Magnetic moments of FeNiP4 (P4/mmm)

The starting structure is that of FeSi2 (Cmce), with the Fe on one of its sites replaced by Ni, and Si replaced by P.

Method
VASP relaxed the atoms and the lattice in PBE, with PBE PAW potentials (P, Fe_pv, Ni_pv), a 520 eV cutoff, Gaussian smearing of 0.1 eV and 4×4×4 k-points along the computed cell's own vectors. The spins are collinear and spin–orbit coupling is left out, so no moment has an orbital part. An atom's moment is the part within a sphere round it, so the atoms' moments needn't add up to the cell's.

Computing times, on virtual CPUs of a shared Intel Xeon server
Method | k-points | Work | Runs | Total CPU time
PBE (VASP) | 4×4×4 | 1 cell of 24 atoms, relaxed | 4 | 4 h
A total includes any relaxation, mostly from another method's geometry, and further runs for band edges, spin states, other properties or references, whose cells and meshes can differ.

The PBE formation energy is against the pure elements, each relaxed by the same method, and has no fitted corrections. In a test on known compounds, such values lay typically 0.05 eV per atom from measured enthalpies, and over 0.18 in one case of ten. It doesn't show whether the crystal is stable against other compounds.

Structure
The crystal is tetragonal (P4/mmm). Its 24-atom cell in extended XYZ format, in Å:
24
Lattice="5.4095 -3.8617 0 5.4095 3.8617 0 0 0 7.7235" pbc="T T T"
P 6.811 0 5.793
P 9.418 0 1.931
P 9.418 0 5.793
P 6.811 0 1.931
P 4.008 0 1.931
P 1.401 0 5.793
P 1.401 0 1.931
P 4.008 0 5.793
P 6.811 -1.931 3.862
P 4.008 -1.931 0
P 4.008 1.931 0
P 6.811 1.931 3.862
P 4.008 1.931 3.862
P 6.811 1.931 0
P 6.811 -1.931 0
P 4.008 -1.931 3.862
Fe 8.114 0 0
Fe 8.114 0 3.862
Fe 2.705 0 0
Fe 2.705 0 3.862
Ni 5.41 -1.931 1.931
Ni 5.41 -1.931 5.793
Ni 5.41 1.931 1.931
Ni 5.41 1.931 5.793

Spin moments in μB, in the same order of atoms:
PBE: 0.00 0.00 0.00 0.00 0.00 0.00 0.00 0.00 0.00 0.00 0.00 0.00 0.00 0.00 0.00 0.00 0.00 0.00 0.00 0.00 0.00 0.00 0.00 0.00

Results
Property | Method and value
Net spin moment of the 24-atom cell | PBE gives 0.00 μB
Formation energy | PBE gives −0.169 eV/atom
Volume | PBE gives 13.45 Å³ per atom

In PBE the state given has no atom with a moment of 0.1 μB or more, and no gap or one of under 0.1 eV. Its spins started with sizes of 3 μB on Fe and 1.5 μB on Ni. The crystal was first relaxed from a start with parallel spins, and two other patterns of signs were then tried at that geometry. Both ended with much the same moments as the first. An order that wasn't tried may lie lower. The relaxation kept the symmetry of the atoms and their starting spins. Any distortions of under 0.02 Å were then averaged out. The crystal started in the space group Cmce and ended in P4/mmm.